SrSc2PbO6 (R32)

This crystal was built from SrSc2ZrO6 (R32; itself made from LaAlO3 by substitution) by replacing Zr by Pb.

Method
The geometry is from PBE (VASP, 520 eV cutoff) under symmetry constraints. Single-point runs followed with G0W0@PBE (VASP). Values from the machine-learned potential MACE-MPA-0 follow a separate relaxation.

Computing times, on virtual CPUs of a shared server
Method | k-points | One run
PBE (VASP) | 5×5×5 | 1.9 min on 1 CPU
rSCAN (VASP) | 5×5×5 | 3.3 min on 1 CPU
G0W0@PBE (VASP) | 2×2×2 | 6.4 min on 6 CPUs
MACE-MPA-0 | n/a | under 1 s on 1 CPU
One run is the wall time to compute the 10-atom cell from scratch, at fixed geometry with those k-points, plus any analysis of its bands, orbitals and charges, which differs between methods.

A machine-learned potential finds that this structure, once disturbed, distorts and gains at least 48 meV per atom. The G0W0@PBE gap is rough, as its k-mesh is coarse. Spin-orbit coupling is left out of the properties listed below, though the crystal holds Pb.

Structure
The crystal is trigonal (R32). Its primitive cell in extended XYZ format, in Å:
10
Lattice="2.8718 1.658 4.7641 -2.8718 1.658 4.7641 0 -3.316 4.7641" pbc="T T T"
O 1.66 -0.441 4.764
O -1.212 -1.217 4.764
O -0.448 1.658 4.764
O 1.067 1.848 7.146
O -2.134 0 7.146
O 1.067 -1.848 7.146
Sc 0 0 10.614
Sc 0 0 3.679
Sr 0 0 0
Pb 0 0 7.146

Sr has 3 O at 2.42 Å; Sc has 6 O at 2.03 to 2.23 Å; Pb has 3 O at 2.13 Å.

Properties
Property | Method and value
Band gap (eV) | PBE gives 0.42, G0W0@PBE gives 0.81
Formation energy (eV/atom) | PBE gives −2.536, MACE-MPA-0 gives −2.673
Volume per atom (Å³) | PBE gives 13.61, MACE-MPA-0 gives 13.63
Harmonic-mean electron mass (m_e) | PBE gives 0.315

In PBE the gap is nearly direct; the valence edge is mainly O p; the conduction edge is mainly O p and Pb s.

Stability
At 0 K, MACE-MPA-0 finds it unstable, with imaginary vibration at the zone centre (down to 132i cm⁻¹).